Relaxed structures: HfTiC2

One point defect at a time was put into HfTiC2: Ti-on-Hf antisite; H interstitial. The perfect cell has 28 atoms. Its lattice was held, and the atoms relaxed.

A neutral Ti-on-Hf antisite in HfTiC2 (R-3m), 28-atom cell, relaxed in r2SCAN (VASP):
{"group": "R-3", "cell": {"a": 8.417, "c": 15.523}, "sites": [["C", "6c", 0, 0, 0.246], ["C", "18f", 0.0465, 0.8136, 0.9142], ["C", "18f", 0.0473, 0.8089, 0.4204], ["Hf", "18f", 0.0489, 0.8089, 0.6667], ["Ti", "3a", 0, 0, 0], ["Ti", "3b", 0, 0, 0.5], ["Ti", "18f", 0.0474, 0.811, 0.1659]]}

A neutral Ti-on-Hf antisite in HfTiC2 (R-3m), 28-atom cell, relaxed in PBE (VASP):
{"group": "R-3", "cell": {"a": 8.434, "c": 15.534}, "sites": [["C", "6c", 0, 0, 0.2457], ["C", "18f", 0.0464, 0.8138, 0.914], ["C", "18f", 0.0474, 0.8089, 0.4207], ["Hf", "18f", 0.0489, 0.8089, 0.6666], ["Ti", "3a", 0, 0, 0], ["Ti", "3b", 0, 0, 0.5], ["Ti", "18f", 0.0473, 0.8108, 0.1659]]}

A neutral H interstitial in HfTiC2 (R-3m), 28-atom cell, relaxed in r2SCAN (VASP):
{"group": "R3", "cell": {"a": 8.417, "c": 15.523}, "sites": [["C", "3a", 0, 0, 0.4588], ["C", "3a", 0, 0, 0.9542], ["C", "9b", 0.0481, 0.809, 0.6211], ["C", "9b", 0.0487, 0.8106, 0.1285], ["C", "9b", 0.1424, 0.4293, 0.4621], ["C", "9b", 0.1441, 0.4296, 0.9545], ["H", "3a", 0, 0, 0.5319], ["Hf", "3a", 0, 0, 0.7071], ["Hf", "9b", 0.048, 0.808, 0.3748], ["Hf", "9b", 0.1439, 0.429, 0.7079], ["Ti", "3a", 0, 0, 0.2083], ["Ti", "9b", 0.0451, 0.8086, 0.8748], ["Ti", "9b", 0.132, 0.415, 0.2085]]}
